Trigonal Mg2AlBiO6 from first principles

The starting structure is a calculated one from the Alexandria database (agm004953293).

The geometry is from r2SCAN (our DFT code, 500 eV cutoff) under symmetry constraints. Single-point runs followed with the hybrid HSE06 (our DFT code). Values from PBEsol (our DFT code) follow a separate relaxation.

Computing times, on virtual CPUs of a shared AMD EPYC server
Method | k-points | One run
r2SCAN (our DFT code) | 6×6×6 | 33 s on 1 CPU
PBEsol (our DFT code) | 6×6×6 | 21 s on 1 CPU
M11-L (VASP) | 6×6×6 | not given
r2SCAN0 (VASP) | 4×4×4 | not given
HSE06 (our DFT code) | 4×4×4 | 47 s on 1 CPU
One run is the wall time to compute the 10-atom cell from scratch, at fixed geometry with those k-points, plus any analysis of its bands, orbitals and charges, which differs between methods.

Spin-orbit coupling is left out of the properties listed below, though the crystal holds Bi.

The crystal is trigonal (R3). Its primitive cell in extended XYZ format, in Å:
10
Lattice="2.5798 1.4895 4.5927 -2.5798 1.4895 4.5927 0 -2.9789 4.5927" pbc="T T T"
O 0.708 1.524 7.734
O 0.966 -1.375 7.734
O -1.674 -0.149 7.734
O -0.73 -1.291 5.526
O -0.753 1.278 5.526
O 1.483 0.014 5.526
Mg 0 0 10.9
Mg 0 0 3.954
Al 0 0 6.863
Bi 0 0 13.771

Property | Method and value
Band gap (eV) | r2SCAN gives 2.13, HSE06 gives 3.06, PBEsol gives 1.61
Formation energy (eV/atom) | r2SCAN gives −2.317, PBEsol gives −2.174
Volume per atom (Å³) | r2SCAN gives 10.59, PBEsol gives 10.66
Mean static permittivity | r2SCAN gives 11.9, PBEsol gives 12.8
Bulk modulus (GPa) | PBEsol gives 162

In r2SCAN the gap is indirect; the valence edge is mainly O p; the conduction edge is mainly O p and Bi s. r2SCAN0 typically makes a semiconductor's gap 0.7 eV too wide. The hybrid r2SCAN0 in the program VASP disagrees on the band gap, giving 4.06 eV. r2SCAN+D4 in our DFT code has no result, as its dispersion term jumps near this geometry.

At 0 K, r2SCAN finds no imaginary vibration at the zone centre.